Relaxed structures: CdSnS2

Biaxial strain was applied to CdSnS2 in the (001) plane. Positive strain is tensile. Indices refer to the conventional cell of the ordered crystal (C2/m). On the cubic axes of the simpler crystal in which Sn and Cd aren't told apart, (001) is of the type {311}. The atoms and the rest of the lattice relaxed, so that the only stress is the imposed one.

CdSnS2 (C2/m), relaxed in N12 (VASP):
{"group": "C2/m", "cell": {"a": 13.071, "b": 3.961, "c": 6.871, "beta": 99.57}, "sites": [["Cd", "4i", 0.1271, 0.5, 0.8803], ["S", "2a", 0, 0, 0], ["S", "2d", 0, 0.5, 0.5], ["S", "4i", 0.2435, 0, 0.7671], ["Sn", "4i", 0.1252, 0, 0.371]]}

CdSnS2 (C2/m), relaxed in r2SCAN+SOC (our DFT code):
{"group": "C2/m", "cell": {"a": 13.177, "b": 3.992, "c": 6.922, "beta": 99.66}, "sites": [["Cd", "4i", 0.1263, 0.5, 0.8796], ["S", "2a", 0, 0, 0], ["S", "2d", 0, 0.5, 0.5], ["S", "4i", 0.2438, 0, 0.7675], ["Sn", "4i", 0.1256, 0, 0.3714]]}

CdSnS2 (C2/m), -2.4% biaxial strain in the (001) plane, relaxed in r2SCAN (our DFT code):
{"group": "C2/m", "cell": {"a": 12.861, "b": 3.896, "c": 7.097, "beta": 100.21}, "sites": [["Cd", "4i", 0.126, 0.5, 0.8822], ["S", "2a", 0, 0, 0], ["S", "2d", 0, 0.5, 0.5], ["S", "4i", 0.2421, 0, 0.767], ["Sn", "4i", 0.126, 0, 0.3718]]}

CdSnS2 (C2/m), -2.4% biaxial strain in the (001) plane, relaxed in PBEsol (our DFT code):
{"group": "C2/m", "cell": {"a": 12.721, "b": 3.863, "c": 7.006, "beta": 100.29}, "sites": [["Cd", "4i", 0.1248, 0.5, 0.8808], ["S", "2a", 0, 0, 0], ["S", "2d", 0, 0.5, 0.5], ["S", "4i", 0.2422, 0, 0.7669], ["Sn", "4i", 0.127, 0, 0.3724]]}

CdSnS2 (C2/m), -1.2% biaxial strain in the (001) plane, relaxed in r2SCAN (our DFT code):
{"group": "C2/m", "cell": {"a": 13.019, "b": 3.944, "c": 7.008, "beta": 99.9}, "sites": [["Cd", "4i", 0.1261, 0.5, 0.8809], ["S", "2a", 0, 0, 0], ["S", "2d", 0, 0.5, 0.5], ["S", "4i", 0.2429, 0, 0.7672], ["Sn", "4i", 0.1258, 0, 0.3717]]}

CdSnS2 (C2/m), -1.2% biaxial strain in the (001) plane, relaxed in PBEsol (our DFT code):
{"group": "C2/m", "cell": {"a": 12.877, "b": 3.91, "c": 6.911, "beta": 99.86}, "sites": [["Cd", "4i", 0.1248, 0.5, 0.8797], ["S", "2a", 0, 0, 0], ["S", "2d", 0, 0.5, 0.5], ["S", "4i", 0.243, 0, 0.7671], ["Sn", "4i", 0.1269, 0, 0.3724]]}

CdSnS2 (C2/m), +1.2% biaxial strain in the (001) plane, relaxed in r2SCAN (our DFT code):
{"group": "C2/m", "cell": {"a": 13.335, "b": 4.04, "c": 6.849, "beta": 99.58}, "sites": [["Cd", "4i", 0.1266, 0.5, 0.8783], ["S", "2a", 0, 0, 0], ["S", "2d", 0, 0.5, 0.5], ["S", "4i", 0.2449, 0, 0.7681], ["Sn", "4i", 0.1254, 0, 0.371]]}

CdSnS2 (C2/m), +1.2% biaxial strain in the (001) plane, relaxed in PBEsol (our DFT code):
{"group": "C2/m", "cell": {"a": 13.189, "b": 4.005, "c": 6.739, "beta": 99.23}, "sites": [["Cd", "4i", 0.1251, 0.5, 0.8778], ["S", "2a", 0, 0, 0], ["S", "2d", 0, 0.5, 0.5], ["S", "4i", 0.2449, 0, 0.7677], ["Sn", "4i", 0.1265, 0, 0.3723]]}

CdSnS2 (C2/m), +2.4% biaxial strain in the (001) plane, relaxed in r2SCAN (our DFT code):
{"group": "C2/m", "cell": {"a": 13.493, "b": 4.088, "c": 6.779, "beta": 99.6}, "sites": [["Cd", "4i", 0.1269, 0.5, 0.8769], ["S", "2a", 0, 0, 0], ["S", "2d", 0, 0.5, 0.5], ["S", "4i", 0.2463, 0, 0.7685], ["Sn", "4i", 0.1252, 0, 0.3704]]}

CdSnS2 (C2/m), +2.4% biaxial strain in the (001) plane, relaxed in PBEsol (our DFT code):
{"group": "C2/m", "cell": {"a": 13.346, "b": 4.053, "c": 6.662, "beta": 99.08}, "sites": [["Cd", "4i", 0.1253, 0.5, 0.877], ["S", "2a", 0, 0, 0], ["S", "2d", 0, 0.5, 0.5], ["S", "4i", 0.246, 0, 0.7679], ["Sn", "4i", 0.1263, 0, 0.3723]]}

CdSnS2 (C2/m), +2.4% biaxial strain in the (001) plane, relaxed in N12 (VASP):
{"group": "C2/m", "cell": {"a": 13.386, "b": 4.057, "c": 6.722, "beta": 99.69}, "sites": [["Cd", "4i", 0.1276, 0.5, 0.8771], ["S", "2a", 0, 0, 0], ["S", "2d", 0, 0.5, 0.5], ["S", "4i", 0.2466, 0, 0.7682], ["Sn", "4i", 0.1247, 0, 0.3697]]}

CdSnS2 (C2/m), +2.4% biaxial strain in the (001) plane, relaxed in r2SCAN+SOC (our DFT code):
{"group": "C2/m", "cell": {"a": 13.489, "b": 4.087, "c": 6.777, "beta": 99.59}, "sites": [["Cd", "4i", 0.127, 0.5, 0.8769], ["S", "2a", 0, 0, 0], ["S", "2d", 0, 0.5, 0.5], ["S", "4i", 0.2463, 0, 0.7686], ["Sn", "4i", 0.1251, 0, 0.3703]]}

CdSnS2 (C2/m), +2.4% biaxial strain in the (001) plane, other dimensions held, relaxed in r2SCAN (our DFT code):
{"group": "C2/m", "cell": {"a": 13.493, "b": 4.088, "c": 6.93, "beta": 99.9}, "sites": [["Cd", "4i", 0.1283, 0.5, 0.8786], ["S", "2a", 0, 0, 0], ["S", "2d", 0, 0.5, 0.5], ["S", "4i", 0.2454, 0, 0.769], ["Sn", "4i", 0.1242, 0, 0.3694]]}

CdSnS2 (C2/m), +2.4% biaxial strain in the (001) plane, other dimensions held, relaxed in PBEsol (our DFT code):
{"group": "C2/m", "cell": {"a": 13.346, "b": 4.053, "c": 6.827, "beta": 99.72}, "sites": [["Cd", "4i", 0.1265, 0.5, 0.8782], ["S", "2a", 0, 0, 0], ["S", "2d", 0, 0.5, 0.5], ["S", "4i", 0.2454, 0, 0.7682], ["Sn", "4i", 0.1257, 0, 0.3714]]}
